Computed properties of In2Sc4BN7 (Imm2)

This crystal was built from Y2Sc4AlN7 (Imm2; itself made from ScN by substitution) by replacing Y by In, then replacing Al by B.

PBE: plane-wave DFT (VASP), gave the structure
MACE-MPA-0: machine-learned potential, relaxed for itself
SCAN: meta-GGA DFT (VASP), at the PBE geometry

Computing times, on virtual CPUs of a shared server
Method | k-points | One run
PBE (VASP) | 7×7×7 | 3.1 min on 4 CPUs
SCAN (VASP) | 7×7×7 | 5.1 min on 6 CPUs
MACE-MPA-0 | n/a | under 1 s on 1 CPU
One run is the wall time to compute the 14-atom cell from scratch, at fixed geometry with those k-points, plus any analysis of its bands, orbitals and charges, which differs between methods.

A machine-learned potential finds that this structure, once disturbed, distorts and gains at least 257 meV per atom. In PBE, the conduction edge lies off the points of symmetry and was only roughly located, which at times puts the electron mass 10% or more off.

Band gap (eV): PBE gives 0.41, SCAN gives 0.62
Formation energy (eV/atom): PBE gives −0.671, MACE-MPA-0 gives −0.779
Volume per atom (Å³): PBE gives 11.60, MACE-MPA-0 gives 11.59
Harmonic-mean electron mass (m_e): PBE gives 1.448

In PBE the gap is indirect; the valence edge is mainly N p; the conduction edge is mainly N p, Sc d and B p.

At 0 K, MACE-MPA-0 finds it unstable, with imaginary vibration at the zone centre (down to 571i cm⁻¹).

The crystal is orthorhombic (Imm2). Its primitive cell in POSCAR format:
In2Sc4BN7
1.0
3.1672 0 0
0 4.4677 0
-1.5836 -2.2338 11.4782
N B Sc In
7 1 4 2
Direct
0.0052 0.5052 0.0104
0.5541 0.0541 0.1081
0.1379 0.6379 0.2757
0.7043 0.2043 0.4087
0.2787 0.7787 0.5574
0.8564 0.3564 0.7128
0.4232 0.9232 0.8464
0.0237 0.0237 0.0473
0.5682 0.5682 0.1363
0.1459 0.1459 0.2917
0.7146 0.7146 0.4293
0.8637 0.8637 0.7274
0.2891 0.2891 0.5782
0.435 0.435 0.8701

In has 6 N at 2.21 to 2.51 Å.